Relaxed structures: CdHg3SeTe3

In CdHg3SeTe3, a fraction x of the Se atoms was replaced by S. Every composition used one cell of 16 atoms with 2 of these sites, and the atoms and the lattice relaxed.

CdHg3SeTe3 (R3m), relaxed in PBEsol (VASP):
{"group": "R3m", "cell": {"a": 9.069, "c": 11.143}, "sites": [["Cd", "3a", 0, 0, 0.0154], ["Hg", "9b", 0.0055, 0.5028, 0.9953], ["Se", "3a", 0, 0, 0.2533], ["Te", "9b", 0.1689, 0.3377, 0.5818]]}

CdHg3STe3 (R3m), relaxed in PBEsol (VASP):
{"group": "R3m", "cell": {"a": 8.965, "c": 11.057}, "sites": [["Cd", "3a", 0, 0, 0.0252], ["Hg", "9b", 0.0116, 0.5058, 0.9924], ["S", "3a", 0, 0, 0.255], ["Te", "9b", 0.1701, 0.3403, 0.5809]]}
